Relaxed structures: ZnS2

In ZnS2, every Zn atom was replaced by Cd or Hg. Each began in the structure of ZnS2, and the atoms and the lattice relaxed within its symmetry.

CdS2 (Pa-3), relaxed in PBE (VASP):
{"group": "Pa-3", "cell": {"a": 6.404}, "sites": [["Cd", "4a", 0, 0, 0], ["S", "8c", 0.094, 0.594, 0.906]]}

HgS2 (Pa-3), relaxed in PBE (VASP):
{"group": "Pa-3", "cell": {"a": 6.543}, "sites": [["Hg", "4a", 0, 0, 0], ["S", "8c", 0.0907, 0.5907, 0.9093]]}

CdS2 (Pa-3), held on the lattice of ZnS2, relaxed in PBE (VASP):
{"group": "Pa-3", "cell": {"a": 5.997}, "sites": [["Cd", "4a", 0, 0, 0], ["S", "8c", 0.0978, 0.5978, 0.9022]]}
